Relaxed structures: Rh2Sn

A uniaxial stress strained Rh2Sn along [010]. Positive strain is tensile. The atoms and the rest of the lattice relaxed, so that the only stress is the imposed one.

Rh2Sn (Pnma), relaxed in PBE (VASP):
{"group": "Pnma", "cell": {"a": 5.595, "b": 4.269, "c": 8.116}, "sites": [["Rh", "4c", 0.0462, 0.25, 0.2251], ["Rh", "4c", 0.1685, 0.25, 0.5692], ["Sn", "4c", 0.1905, 0.25, 0.8985]]}

Rh2Sn (Pnma), -1% uniaxial strain along [010], relaxed in r2SCAN (VASP):
{"group": "Pnma", "cell": {"a": 5.577, "b": 4.185, "c": 8.1}, "sites": [["Rh", "4c", 0.0534, 0.25, 0.2254], ["Rh", "4c", 0.1624, 0.25, 0.5703], ["Sn", "4c", 0.1865, 0.25, 0.8984]]}

Rh2Sn (Pnma), -1% uniaxial strain along [010], relaxed in PBE (VASP):
{"group": "Pnma", "cell": {"a": 5.616, "b": 4.226, "c": 8.153}, "sites": [["Rh", "4c", 0.0511, 0.25, 0.2257], ["Rh", "4c", 0.1642, 0.25, 0.5699], ["Sn", "4c", 0.1878, 0.25, 0.8983]]}

Rh2Sn (Pnma), +1% uniaxial strain along [010], relaxed in r2SCAN (VASP):
{"group": "Pnma", "cell": {"a": 5.534, "b": 4.27, "c": 8.03}, "sites": [["Rh", "4c", 0.0441, 0.25, 0.2244], ["Rh", "4c", 0.1709, 0.25, 0.5689], ["Sn", "4c", 0.1916, 0.25, 0.8989]]}

Rh2Sn (Pnma), +1% uniaxial strain along [010], relaxed in PBE (VASP):
{"group": "Pnma", "cell": {"a": 5.576, "b": 4.312, "c": 8.079}, "sites": [["Rh", "4c", 0.042, 0.25, 0.2248], ["Rh", "4c", 0.1721, 0.25, 0.5688], ["Sn", "4c", 0.1926, 0.25, 0.899]]}

Rh2Sn (Pnma), +2% uniaxial strain along [010], relaxed in r2SCAN (VASP):
{"group": "Pnma", "cell": {"a": 5.515, "b": 4.312, "c": 7.996}, "sites": [["Rh", "4c", 0.0402, 0.25, 0.2243], ["Rh", "4c", 0.1743, 0.25, 0.5688], ["Sn", "4c", 0.1936, 0.25, 0.8995]]}

Rh2Sn (Pnma), +2% uniaxial strain along [010], relaxed in PBE (VASP):
{"group": "Pnma", "cell": {"a": 5.559, "b": 4.354, "c": 8.044}, "sites": [["Rh", "4c", 0.0383, 0.25, 0.2247], ["Rh", "4c", 0.1751, 0.25, 0.5687], ["Sn", "4c", 0.1943, 0.25, 0.8998]]}

Rh2Sn (Pnma), +2% uniaxial strain along [010], other dimensions held, relaxed in r2SCAN (VASP):
{"group": "Pnma", "cell": {"a": 5.554, "b": 4.312, "c": 8.066}, "sites": [["Rh", "4c", 0.0412, 0.25, 0.2236], ["Rh", "4c", 0.1731, 0.25, 0.5688], ["Sn", "4c", 0.1939, 0.25, 0.8989]]}

Rh2Sn (Pnma), +2% uniaxial strain along [010], other dimensions held, relaxed in PBE (VASP):
{"group": "Pnma", "cell": {"a": 5.595, "b": 4.354, "c": 8.116}, "sites": [["Rh", "4c", 0.0393, 0.25, 0.2242], ["Rh", "4c", 0.1741, 0.25, 0.5686], ["Sn", "4c", 0.1946, 0.25, 0.8991]]}
